Relaxed structures: CaNb2O6

Biaxial strain was applied to CaNb2O6 in the (001) plane. Positive strain is tensile. The atoms and the rest of the lattice relaxed, so that the only stress is the imposed one.

CaNb2O6 (Pbcn), relaxed in LDA (VASP):
{"group": "Pbcn", "cell": {"a": 14.85, "b": 5.639, "c": 5.153}, "sites": [["Ca", "4c", 0, 0.2264, 0.75], ["Nb", "8d", 0.1647, 0.3127, 0.306], ["O", "8d", 0.0884, 0.0889, 0.412], ["O", "8d", 0.0974, 0.4335, 0.0168], ["O", "8d", 0.2418, 0.364, 0.6306]]}

CaNb2O6 (Pbcn), -0.75% biaxial strain in the (001) plane, relaxed in LDA (VASP):
{"group": "Pbcn", "cell": {"a": 14.738, "b": 5.596, "c": 5.182}, "sites": [["Ca", "4c", 0, 0.2286, 0.75], ["Nb", "8d", 0.1644, 0.3129, 0.3099], ["O", "8d", 0.0885, 0.0853, 0.4144], ["O", "8d", 0.096, 0.4351, 0.0232], ["O", "8d", 0.2415, 0.3634, 0.6343]]}

CaNb2O6 (Pbcn), +0.75% biaxial strain in the (001) plane, relaxed in LDA (VASP):
{"group": "Pbcn", "cell": {"a": 14.961, "b": 5.681, "c": 5.125}, "sites": [["Ca", "4c", 0, 0.2236, 0.75], ["Nb", "8d", 0.1651, 0.3125, 0.3015], ["O", "8d", 0.0883, 0.0928, 0.4093], ["O", "8d", 0.0989, 0.4314, 0.0093], ["O", "8d", 0.2422, 0.3647, 0.6261]]}

CaNb2O6 (Pbcn), +1.5% biaxial strain in the (001) plane, relaxed in LDA (VASP):
{"group": "Pbcn", "cell": {"a": 15.072, "b": 5.723, "c": 5.097}, "sites": [["Ca", "4c", 0, 0.2194, 0.75], ["Nb", "8d", 0.1655, 0.3126, 0.2955], ["O", "8d", 0.0881, 0.0974, 0.4058], ["O", "8d", 0.1007, 0.4282, 0.9991], ["O", "8d", 0.2427, 0.3656, 0.6201]]}

CaNb2O6 (Pbcn), +1.5% biaxial strain in the (001) plane, other dimensions held, relaxed in LDA (VASP):
{"group": "Pbcn", "cell": {"a": 15.072, "b": 5.723, "c": 5.153}, "sites": [["Ca", "4c", 0, 0.2176, 0.75], ["Nb", "8d", 0.1656, 0.3145, 0.296], ["O", "8d", 0.088, 0.0994, 0.4045], ["O", "8d", 0.1013, 0.4266, 0.9991], ["O", "8d", 0.2426, 0.3629, 0.6209]]}
